Relaxed structures: CuGaO2

Hydrostatic pressure was applied to CuGaO2. The atoms and the lattice relaxed at each pressure.

CuGaO2 (I4mm), unstable to distortion according to a learned potential, relaxed in PBE+D3(BJ):
{"group": "I4mm", "cell": {"a": 3.857, "c": 7.003}, "sites": [["Cu", "2a", 0, 0, 0.0695], ["Ga", "2a", 0, 0, 0.4179], ["O", "4b", 0, 0.5, 0.0063]]}

CuGaO2 (I4mm), at 4 GPa, relaxed in r2SCAN+D3(BJ):
{"group": "I4mm", "cell": {"a": 3.817, "c": 6.626}, "sites": [["Cu", "2a", 0, 0, 0.0655], ["Ga", "2a", 0, 0, 0.4233], ["O", "4b", 0, 0.5, 0.0056]]}

CuGaO2 (I4mm), at 4 GPa, relaxed in PBE+D3(BJ):
{"group": "I4mm", "cell": {"a": 3.871, "c": 6.584}, "sites": [["Cu", "2a", 0, 0, 0.0597], ["Ga", "2a", 0, 0, 0.424], ["O", "4b", 0, 0.5, 0.0082]]}

CuGaO2 (I4mm), at 8 GPa, relaxed in r2SCAN+D3(BJ):
{"group": "I4mm", "cell": {"a": 3.85, "c": 6.132}, "sites": [["Cu", "2a", 0, 0, 0.0489], ["Ga", "2a", 0, 0, 0.4347], ["O", "4b", 0, 0.5, 0.0082]]}

CuGaO2 (I4mm), at 8 GPa, relaxed in PBE+D3(BJ):
{"group": "I4mm", "cell": {"a": 3.896, "c": 6.087}, "sites": [["Cu", "2a", 0, 0, 0.0422], ["Ga", "2a", 0, 0, 0.4362], ["O", "4b", 0, 0.5, 0.0108]]}

CuGaO2 (I4mm), at 12 GPa, relaxed in r2SCAN+D3(BJ):
{"group": "I4mm", "cell": {"a": 3.856, "c": 5.822}, "sites": [["Cu", "2a", 0, 0, 0.0356], ["Ga", "2a", 0, 0, 0.4425], ["O", "4b", 0, 0.5, 0.0109]]}

CuGaO2 (I4mm), at 12 GPa, relaxed in PBE+D3(BJ):
{"group": "I4mm", "cell": {"a": 3.895, "c": 5.789}, "sites": [["Cu", "2a", 0, 0, 0.0292], ["Ga", "2a", 0, 0, 0.4434], ["O", "4b", 0, 0.5, 0.0137]]}

CuGaO2 (I4mm), at 16 GPa, relaxed in r2SCAN+D3(BJ):
{"group": "I4mm", "cell": {"a": 3.851, "c": 5.609}, "sites": [["Cu", "2a", 0, 0, 0.0251], ["Ga", "2a", 0, 0, 0.448], ["O", "4b", 0, 0.5, 0.0135]]}

CuGaO2 (I4mm), at 16 GPa, relaxed in PBE+D3(BJ):
{"group": "I4mm", "cell": {"a": 3.885, "c": 5.574}, "sites": [["Cu", "2a", 0, 0, 0.0177], ["Ga", "2a", 0, 0, 0.4489], ["O", "4b", 0, 0.5, 0.0167]]}
